Trigonal Cd3CoC4O12 from first principles

The starting structure is that of MgCd3C4O12 (R-3), with Mg replaced by Co.

Method
VASP relaxed the atoms and the lattice in PBE+U, with PBE PAW potentials (C, O, Co, Cd), a 520 eV cutoff, Gaussian smearing of 0.05 eV, U = 3.32 eV on Co d and 5×5×5 k-points along the computed cell's own vectors. r2SCAN was run once at that geometry, with no U, from the same starting spins. The spins are collinear and spin–orbit coupling is left out, so no moment has an orbital part. An atom's moment is the part within a sphere round it, so the atoms' moments needn't add up to the cell's. In a test, such moments on V to Ni lay typically 0.2 to 0.4 μB from measured ordered moments.

Computing times, on virtual CPUs of a shared server
Method | k-points | Work | Runs | Total CPU time
PBE+U (VASP) | 5×5×5 | 1 cell of 20 atoms, relaxed | 2 | 33 min
r2SCAN (VASP) | 5×5×5 | 1 cell of 20 atoms, fixed geometry | 1 | 32 min
A total includes any relaxation, mostly from another method's geometry, and further runs for band edges, spin states, other properties or references, whose cells and meshes can differ.

The PBE+U formation energy is against the pure elements, each relaxed by the same method but with no U on Co. It includes the fitted corrections of Wang et al. (2021) that the Materials Project uses: −0.687 eV for each O and −1.638 eV for each Co. In a test on known compounds, such values lay typically 0.05 eV per atom from measured enthalpies, and over 0.18 in one case of ten. It doesn't show whether the crystal is stable against other compounds.

Results
Net spin moment of the 20-atom cell: PBE+U gives 3.00 μB, r2SCAN gives 3.00 μB
Formation energy: PBE+U gives −1.740 eV/atom
Volume: PBE+U gives 11.42 Å³ per atom

In PBE+U the state given has parallel spins, and a gap at the computed k-points. Its spins started with sizes of 4 μB on Co. The crystal was relaxed from a start with parallel spins. No other order was tried, so the true one is left open. The relaxation kept the symmetry of the atoms and their starting spins. Any distortions of under 0.02 Å were then averaged out.

Structure
The crystal is trigonal, R-3 (No. 148, hexagonal axes), with a = 4.929 Å, c = 32.560 Å. These and the sites are of the conventional cell, and the computed one has 20 atoms.

Element | Site | Position | Spin moment in PBE+U (μB) | Spin moment in r2SCAN (μB)
C | 6c | 0, 0, 0.1295 | 0.01 | 0.01
C | 6c | 0, 0, 0.3768 | 0.00 | 0.00
O | 18f | 0.2501, 0.2757, 0.1292 | 0.03 | 0.04
O | 18f | 0.0686, 0.4047, 0.0434 | 0.00 | 0.00
Co | 3b | 0, 0, 1/2 | 2.76 | 2.73
Cd | 3a | 0, 0, 0 | 0.00 | 0.00
Cd | 6c | 0, 0, 0.2457 | 0.00 | 0.00